Relaxed structures: La2AgCu4Ge3

One point defect at a time was put into La2AgCu4Ge3: Ge-on-Cu antisite (site 2 of 3); Ge vacancy (5-fold site); La vacancy. The perfect cell has 30 atoms. Its lattice was held, and the atoms relaxed.

A neutral Ge-on-Cu antisite (site 2 of 3) in La2AgCu4Ge3 (P-4m2), 30-atom cell, relaxed in r2SCAN:
{"group": "C222", "cell": {"a": 6.096, "b": 18.288, "c": 9.898}, "sites": [["Ag", "2c", 0, 0.5, 0.5], ["Ag", "4h", 0, 0.1657, 0.5], ["Cu", "2a", 0, 0, 0], ["Cu", "4g", 0, 0.1699, 0], ["Cu", "4g", 0, 0.3296, 0], ["Cu", "4k", 0.25, 0.25, 0.3717], ["Cu", "8l", 0.2487, 0.4171, 0.6301], ["Ge", "2b", 0, 0.5, 0], ["Ge", "2d", 0, 0, 0.5], ["Ge", "4h", 0, 0.3335, 0.5], ["Ge", "4k", 0.25, 0.25, 0.1315], ["Ge", "8l", 0.2407, 0.0875, 0.8686], ["La", "4k", 0.25, 0.25, 0.7564], ["La", "8l", 0.2483, 0.4166, 0.2444]]}

A neutral Ge-on-Cu antisite (site 2 of 3) in La2AgCu4Ge3 (P-4m2), 30-atom cell, relaxed in PBEsol:
{"group": "C222", "cell": {"a": 6.027, "b": 18.081, "c": 9.837}, "sites": [["Ag", "2c", 0, 0.5, 0.5], ["Ag", "4h", 0, 0.165, 0.5], ["Cu", "2a", 0, 0, 0], ["Cu", "4g", 0, 0.1711, 0], ["Cu", "4g", 0, 0.3295, 0], ["Cu", "4k", 0.25, 0.25, 0.3718], ["Cu", "8l", 0.2488, 0.4173, 0.6323], ["Ge", "2b", 0, 0.5, 0], ["Ge", "2d", 0, 0, 0.5], ["Ge", "4h", 0, 0.3341, 0.5], ["Ge", "4k", 0.25, 0.25, 0.1323], ["Ge", "8l", 0.2388, 0.0882, 0.8696], ["La", "4k", 0.25, 0.25, 0.7543], ["La", "8l", 0.2478, 0.4169, 0.2442]]}

A neutral Ge vacancy (5-fold site) in La2AgCu4Ge3 (P-4m2), 30-atom cell, relaxed in r2SCAN:
29
Lattice="4.3105 4.3105 0 -8.621 4.3105 0 0 0 9.8975" pbc="T T T"
Ge 2.155 4.31 1.13
Ge -6.459 4.295 1.185
Ge -2.162 4.326 1.185
La 0 2.155 2.104
La -4.292 2.179 2.382
La -4.329 6.442 2.382
Cu -2.155 4.22 3.621
Cu 2.155 4.31 3.612
Cu -6.466 4.401 3.621
Ge -4.31 4.31 4.829
Ge 0.005 4.349 4.822
Ge -4.316 8.582 4.822
Ag -2.155 6.466 4.888
Ag -1.548 2.132 5.076
Ag 1.548 2.178 5.076
Cu -4.099 2.168 5.982
Cu -4.522 6.452 5.982
La -6.479 4.289 7.396
La -2.142 4.332 7.396
La 2.155 4.31 7.49
Ge -4.307 2.193 8.41
Ge -4.314 6.427 8.41
Cu 0 2.155 8.852
Cu -2.296 2.202 9.822
Cu -4.31 4.31 9.792
Cu -0.037 4.478 9.82
Cu -6.325 6.419 9.822
Cu -2.155 6.466 9.79
Cu -4.274 8.454 9.82

A neutral Ge vacancy (5-fold site) in La2AgCu4Ge3 (P-4m2), 30-atom cell, relaxed in PBEsol:
29
Lattice="4.2617 4.2617 0 -8.5233 4.2617 0 0 0 9.8372" pbc="T T T"
Ge 2.131 4.262 1.124
Ge -6.383 4.242 1.183
Ge -2.14 4.282 1.183
La 0 2.131 2.098
La -4.242 2.151 2.374
La -4.281 6.372 2.374
Cu -2.135 4.166 3.59
Cu 2.131 4.262 3.575
Cu -6.389 4.358 3.59
Ge -4.262 4.262 4.808
Ge 0.004 4.297 4.788
Ge -4.266 8.488 4.788
Ag -2.131 6.392 4.865
Ag -1.527 2.105 5.06
Ag 1.527 2.157 5.06
Cu -4.044 2.137 5.958
Cu -4.48 6.386 5.958
La -6.416 4.243 7.339
La -2.107 4.28 7.339
La 2.131 4.262 7.448
Ge -4.266 2.176 8.362
Ge -4.257 6.347 8.362
Cu 0 2.131 8.761
Cu -4.262 4.262 9.732
Cu -2.131 6.392 9.727
Cu -2.268 2.178 9.763
Cu -0.039 4.423 9.757
Cu -6.255 6.345 9.763
Cu -4.223 8.362 9.757

A neutral La vacancy in La2AgCu4Ge3 (P-4m2), 30-atom cell, relaxed in r2SCAN:
29
Lattice="4.3105 4.3105 0 -8.621 4.3105 0 0 0 9.8975" pbc="T T T"
Cu 0.001 0.014 0.019
Cu -2.137 2.158 0.038
Cu 2.137 2.152 0.038
Cu -4.31 4.31 0.006
Cu -0.001 4.296 0.019
Ge 2.155 4.31 1.244
Ge -6.468 4.304 1.263
Ge -2.153 4.317 1.263
La 0.01 6.442 2.401
La -4.321 6.489 2.401
Cu -6.468 4.276 3.648
Cu -2.153 4.345 3.648
Cu 2.155 4.31 3.608
Ge -0.014 0.037 4.934
Ag -2.033 2.154 4.877
Ag 2.033 2.156 4.877
Ge -4.31 4.31 4.947
Ge 0.014 4.273 4.934
Ag -2.155 6.466 5.011
Cu -4.234 2.153 6.197
Cu -4.387 6.468 6.197
Cu 0 2.155 6.334
La -6.472 4.321 7.51
La -2.149 4.3 7.51
La 2.155 4.31 7.528
Ge -4.306 2.158 8.624
Ge -4.315 6.463 8.624
Ge 0 2.155 8.699
Cu -2.155 6.466 9.876

A neutral La vacancy in La2AgCu4Ge3 (P-4m2), 30-atom cell, relaxed in PBEsol:
29
Lattice="4.2617 4.2617 0 -8.5233 4.2617 0 0 0 9.8372" pbc="T T T"
Cu -2.149 2.134 0.023
Cu -4.262 4.262 0.005
Cu 0 4.282 0.011
Cu -6.374 6.389 0.023
Cu -4.262 8.503 0.011
Ge 2.131 4.262 1.232
Ge -6.399 4.259 1.251
Ge -2.124 4.264 1.251
La -4.268 6.407 2.406
La 0.006 6.378 2.406
Cu -6.393 4.229 3.615
Cu -2.131 4.294 3.615
Cu 2.131 4.262 3.572
Ge -0.014 0.048 4.905
Ag -2.005 2.127 4.854
Ag 2.005 2.134 4.854
Ge 0.014 4.214 4.905
Ge -4.262 4.262 4.918
Ag -2.131 6.392 4.982
Cu -4.183 2.125 6.166
Cu -4.34 6.399 6.166
Cu 0 2.131 6.332
La -6.401 4.273 7.453
La -2.123 4.251 7.453
La 2.131 4.262 7.481
Ge -4.268 2.142 8.56
Ge -4.255 6.382 8.56
Ge 0 2.131 8.679
Cu -2.131 6.392 9.818
